Computed properties of HfZr2TiS6O2 (C2)

HfZr2TiS6O2 was built from HfZr2TiO8 (C222; itself made from TiO2 by substitution) by replacing 75% of the O by S in an ordered pattern.

Structure relaxed by PBEsol in the program VASP. Also run on that structure: r2SCAN (VASP). Relaxed separately: the machine-learned potential MACE-MPA-0+D3(BJ).

Computing times, on virtual CPUs of a shared server
Method | k-points | One run
PBEsol (VASP) | 5×5×4 | 4.9 min on 2 CPUs
r2SCAN (VASP) | 5×5×4 | 3.5 min on 4 CPUs
MACE-MPA-0+D3(BJ) | n/a | under 1 s on 1 CPU
One run is the wall time to compute the 12-atom cell from scratch, at fixed geometry with those k-points, plus any analysis of its bands, orbitals and charges, which differs between methods.

The cell's proportions changed by 23% as it relaxed. A machine-learned potential finds that this structure, once disturbed, distorts and gains at least 137 meV per atom. The formation energy's elemental references include the S8 molecule. In PBEsol, the conduction edge lies off the points of symmetry and was only roughly located, which at times puts the electron mass 10% or more off.

The crystal is monoclinic (C2). Its primitive cell in fractional coordinates:
a, b, c = 6.335, 6.335, 6.932 Å; α, β, γ = 90.09°, 90.09°, 113.52°
S 0.7084 0.2916 0.5
S 0.236 0.2711 0.7283
S 0.2666 0.7334 0.5
S 0.2539 0.7461 0
S 0.7289 0.764 0.2717
S 0.7752 0.2248 0
O 0.8325 0.744 0.7975
O 0.256 0.1675 0.2025
Ti 0.4827 0.5173 0.5
Zr 0.9726 0.5243 0.7568
Zr 0.4757 0.0274 0.2432
Hf 0.0117 0.9883 0

At 0 K, MACE-MPA-0+D3(BJ) finds it unstable, with imaginary vibration at the zone centre (down to 162i cm⁻¹).

Property | Method and value
Band gap (eV) | PBEsol gives 0.65, r2SCAN gives 0.90
Formation energy (eV/atom) | PBEsol gives −1.699, MACE-MPA-0+D3(BJ) gives −1.748
Volume per atom (Å³) | PBEsol gives 21.26, MACE-MPA-0+D3(BJ) gives 21.67
Harmonic-mean electron mass (m_e) | PBEsol gives 0.401
Harmonic-mean hole mass (m_e) | PBEsol gives 0.71, r2SCAN gives 0.75

In PBEsol the gap is indirect; the valence edge is mainly S p.